Relaxed structures: CO

In CO at 0.5 GPa, every O atom was replaced by S, Se or Te. Each began in the structure of CO, and the atoms and the lattice relaxed at 0.5 GPa within its symmetry.

CSe (Pnma), at 0.5 GPa, relaxed in HSE06+D3 (VASP):
{"group": "Pnma", "cell": {"a": 8.191, "b": 6.729, "c": 4.213}, "sites": [["C", "4c", 0.0549, 0.25, 0.6662], ["Se", "4c", 0.2075, 0.25, 0.4074]]}

CSe (Pnma), at 0.5 GPa, relaxed in rev-vdW-DF2 (VASP):
{"group": "Pnma", "cell": {"a": 7.679, "b": 6.322, "c": 3.887}, "sites": [["C", "4c", 0.0543, 0.25, 0.6859], ["Se", "4c", 0.2084, 0.25, 0.3758]]}

CSe (Pnma), at 0.5 GPa, relaxed in r2SCAN+D3(BJ) (VASP):
{"group": "Pnma", "cell": {"a": 7.847, "b": 6.366, "c": 4.012}, "sites": [["C", "4c", 0.0542, 0.25, 0.663], ["Se", "4c", 0.2072, 0.25, 0.3732]]}
